Relaxed structures: GaBSb2

Films of GaBSb2 with (11-20) faces were cut to different thicknesses. Each has the bulk's composition, and bare surfaces. Indices refer to the conventional cell of the ordered crystal (R3m). On the cubic axes of the simpler crystal in which B and Ga aren't told apart, (11-20) is of the type {110}. The in-plane lattice was held at the bulk's, and all atoms relaxed.

The (11-20) surface of GaBSb2 (R3m), 4.0 Å film, relaxed in PBE (VASP):
8
Lattice="7.1344 -0.0008 0 -2.2986 6.628 0 0 0 15.0248" pbc="T T F"
Sb 0.824 4.165 6.018
Sb 5.989 1.062 6.587
B -0.91 3.253 7.138
Ga 1.411 6.431 7.313
Ga 2.56 3.117 7.712
B -2.059 6.567 7.887
Sb 4.839 4.376 8.438
Sb 1.973 0.851 9.007

The (11-20) surface of GaBSb2 (R3m), 6.1 Å film, relaxed in PBE (VASP):
12
Lattice="7.1344 -0.0008 0 -2.2986 6.628 0 0 0 17.0497" pbc="T T F"
Sb 0.948 3.832 6.147
Ga 1.306 6.35 6.754
Sb 5.952 1.094 6.974
B -0.661 3.25 7.66
B 0.078 0.015 8.525
Sb 2.098 0.95 8.525
Ga 2.219 3.664 8.525
Sb 4.752 4.424 8.525
B -0.661 3.25 9.389
Sb 5.952 1.094 10.076
Ga 1.306 6.35 10.296
Sb 0.948 3.832 10.902

The (11-20) surface of GaBSb2 (R3m), 8.1 Å film, relaxed in PBE (VASP):
16
Lattice="7.1344 -0.0008 0 -2.2986 6.628 0 0 0 19.0745" pbc="T T F"
Sb 0.894 3.963 5.9
Sb 6.198 0.956 6.628
Ga 1.474 6.375 6.897
B -0.902 3.232 7.061
Ga 2.289 3.462 8.206
Sb 4.885 4.297 8.543
B 7.1 0.058 8.624
Sb 2.121 0.851 8.642
Sb 0.972 4.165 10.433
Sb 6.035 0.983 10.531
B 5.95 3.372 10.45
Ga 3.439 0.148 10.869
B -2.051 6.546 12.014
Ga 2.623 3.061 12.178
Sb 5.049 4.27 12.447
Sb 2.043 0.649 13.175
